Relaxed structures: BeSe

In BeSe, one Se atom in 27 was replaced by P, S or Sb. All runs used one cell of 54 atoms, in which the atoms and the lattice relaxed.

P substituting for Se in BeSe (F-43m), 1 in 27, spin-polarized, relaxed in PBEsol (VASP):
{"group": "F-43m", "cell": {"a": 15.379}, "sites": [["Be", "4c", 0.25, 0.25, 0.25], ["Be", "16e", 0.08, 0.08, 0.92], ["Be", "16e", 0.0833, 0.0833, 0.5833], ["Be", "24g", 0.083, 0.25, 0.75], ["Be", "48h", 0.0834, 0.0834, 0.2496], ["P", "4a", 0, 0, 0], ["Se", "16e", 0.1667, 0.1667, 0.6667], ["Se", "16e", 0.1667, 0.1667, 0.3333], ["Se", "24f", 0, 0, 0.3332], ["Se", "48h", 0.0001, 0.1663, 0.8337]]}

P substituting for Se in BeSe (F-43m), 1 in 27, spin-polarized, relaxed in SCAN (VASP):
{"group": "F-43m", "cell": {"a": 15.44}, "sites": [["Be", "4c", 0.25, 0.25, 0.25], ["Be", "16e", 0.0798, 0.0798, 0.9202], ["Be", "16e", 0.0832, 0.0832, 0.5832], ["Be", "24g", 0.083, 0.25, 0.75], ["Be", "48h", 0.0834, 0.0834, 0.2496], ["P", "4a", 0, 0, 0], ["Se", "16e", 0.1667, 0.1667, 0.6667], ["Se", "16e", 0.1667, 0.1667, 0.3333], ["Se", "24f", 0, 0, 0.3332], ["Se", "48h", 0, 0.1663, 0.1663]]}

S substituting for Se in BeSe (F-43m), 1 in 27, relaxed in PBEsol (VASP):
{"group": "F-43m", "cell": {"a": 15.371}, "sites": [["Be", "4d", 0.25, 0.25, 0.75], ["Be", "16e", 0.0801, 0.0801, 0.0801], ["Be", "16e", 0.0833, 0.0833, 0.4167], ["Be", "24g", 0.0834, 0.25, 0.25], ["Be", "48h", 0.0834, 0.0834, 0.7501], ["S", "4a", 0, 0, 0], ["Se", "16e", 0.1666, 0.1666, 0.3334], ["Se", "16e", 0.1667, 0.1667, 0.6667], ["Se", "24f", 0, 0, 0.3333], ["Se", "48h", 0.0001, 0.1659, 0.1659]]}

S substituting for Se in BeSe (F-43m), 1 in 27, relaxed in SCAN (VASP):
{"group": "F-43m", "cell": {"a": 15.43}, "sites": [["Be", "4c", 0.25, 0.25, 0.25], ["Be", "16e", 0.0803, 0.0803, 0.5803], ["Be", "16e", 0.0833, 0.0833, 0.9167], ["Be", "24g", 0.0833, 0.25, 0.75], ["Be", "48h", 0.0834, 0.0834, 0.2502], ["S", "4b", 0, 0, 0.5], ["Se", "16e", 0.1666, 0.1666, 0.8334], ["Se", "16e", 0.1667, 0.1667, 0.1667], ["Se", "24f", 0, 0, 0.1668], ["Se", "48h", 0, 0.1659, 0.3341]]}

Sb substituting for Se in BeSe (F-43m), 1 in 27, spin-polarized, relaxed in PBEsol (VASP):
{"group": "F-43m", "cell": {"a": 15.458}, "sites": [["Be", "4c", 0.25, 0.25, 0.25], ["Be", "16e", 0.0834, 0.0834, 0.5834], ["Be", "16e", 0.0887, 0.0887, 0.9113], ["Be", "24g", 0.0834, 0.25, 0.75], ["Be", "48h", 0.0832, 0.0832, 0.2502], ["Sb", "4a", 0, 0, 0], ["Se", "16e", 0.1667, 0.1667, 0.3333], ["Se", "16e", 0.1667, 0.1667, 0.6667], ["Se", "24f", 0, 0, 0.3334], ["Se", "48h", 0.0002, 0.1679, 0.1679]]}

Sb substituting for Se in BeSe (F-43m), 1 in 27, spin-polarized, relaxed in SCAN (VASP):
{"group": "F-43m", "cell": {"a": 15.519}, "sites": [["Be", "4d", 0.25, 0.25, 0.75], ["Be", "16e", 0.0834, 0.0834, 0.4166], ["Be", "16e", 0.0887, 0.0887, 0.0887], ["Be", "24g", 0.0834, 0.25, 0.25], ["Be", "48h", 0.0832, 0.0832, 0.7497], ["Sb", "4a", 0, 0, 0], ["Se", "16e", 0.1666, 0.1666, 0.6666], ["Se", "16e", 0.1667, 0.1667, 0.3333], ["Se", "24f", 0, 0, 0.3335], ["Se", "48h", 0.0002, 0.1679, 0.8321]]}
